Cu2PbSnSe5 (P3m1)

Cu2PbSnSe5 was modelled from Cu2PbSnTe5 (P3m1; itself made from Ge2Sb2Te5 by substitution) by replacing Te by Se.

The geometry is from rev-vdW-DF2 (Quantum ESPRESSO, 60 Ry cutoff) under symmetry constraints. Values from LDA (GPAW) follow a separate relaxation.

Computing times, on virtual CPUs of a shared Intel Xeon server
Method | k-points | One run
rev-vdW-DF2 (Quantum ESPRESSO) | 11×11×3 | not given
LDA (GPAW) | 11×11×3 | 2.5 min on 4 CPUs
r2SCAN (GPAW) | 11×11×3 | 3.5 min on 8 CPUs
One run is the wall time to compute the 9-atom cell from scratch, at fixed geometry with those k-points, plus any analysis of its bands, orbitals and charges, which differs between methods.

A machine-learned potential finds that this structure, once disturbed, distorts and gains at least 10 meV per atom. The density of states is a broadened average over interpolated bands, and can be 20% or more from the value at the Fermi level itself.

The crystal is trigonal (P3m1). Its primitive cell in JSON:
{"lattice_angstrom": [[3.8694, 0.0, 0.0], [-1.9347, 3.351, 0.0], [0.0, 0.0, 15.5207]], "species": ["Cu", "Cu", "Sn", "Se", "Se", "Se", "Se", "Se", "Pb"], "fractional": [[0.3333, 0.6667, 0.9031], [0.6667, 0.3333, 0.0917], [0.0, 0.0, 0.6952], [0.0, 0.0, 0.9941], [0.6667, 0.3333, 0.8232], [0.3333, 0.6667, 0.1624], [0.3333, 0.6667, 0.5944], [0.6667, 0.3333, 0.4222], [0.0, 0.0, 0.3136]]}

Property | rev-vdW-DF2 | LDA
Formation energy (eV/atom) | −0.194 | −0.196
Volume per atom (Å³) | 22.36 | 20.71
Density of states at E_F (states/eV per atom) | 0.64 | 0.59

It has no band gap in rev-vdW-DF2, and the states at the Fermi level are mainly Se p and Cu d.